Crystal record: Ir6TiSiGe5 (P-6m2)

This crystal was built from Co6TiSiGe5 (P-6m2; itself made from TiCo6Ge6 by substitution) by replacing Co by Ir.

How was it computed?
PBE: plane-wave DFT (GPAW), gave the structure
PET-OMat-S: machine-learned potential, relaxed for itself

Computing times, on virtual CPUs of a shared server
Method | k-points | One run
PBE (GPAW) | 7×7×4 | 96 s on 8 CPUs
PET-OMat-S | n/a | under 1 s on 1 CPU
One run is the wall time to compute the 13-atom cell from scratch, at fixed geometry with those k-points, plus any analysis of its bands, orbitals and charges, which differs between methods.

A machine-learned potential finds that this structure, once disturbed, distorts and gains at least 138 meV per atom. The density of states is a broadened average over interpolated bands, and can be 20% or more from the value at the Fermi level itself.

Where are the atoms?
data_Ir6TiSiGe5
_symmetry_space_group_name_H-M 'P-6m2'
_symmetry_Int_Tables_number 187
_cell_length_a 5.502
_cell_length_b 5.502
_cell_length_c 7.819
_cell_angle_alpha 90
_cell_angle_beta 90
_cell_angle_gamma 120
loop_
_atom_site_label
_atom_site_fract_x
_atom_site_fract_y
_atom_site_fract_z
Si1 0.3333 0.6667 0
Ti1 0 0 0
Ir1 0.0025 0.5012 0.2437
Ge1 0.6667 0.3333 0
Ge2 0.6667 0.3333 0.5
Ge3 0.3333 0.6667 0.5
Ge4 0 0 0.3321

What does the calculation predict?
Property | Method and value
Formation energy (eV/atom) | PBE gives −0.240, PET-OMat-S gives −0.226
Volume per atom (Å³) | PBE gives 15.77, PET-OMat-S gives 15.90
Density of states within 0.4 eV of E_F (states/eV per atom) | PBE gives 0.38

It has no band gap in PBE, and the states at the Fermi level are mainly Ir d and Ti d.

What is known of its stability?
At 0 K, PET-OMat-S finds it unstable, with imaginary vibration at the zone centre (down to 119i cm⁻¹).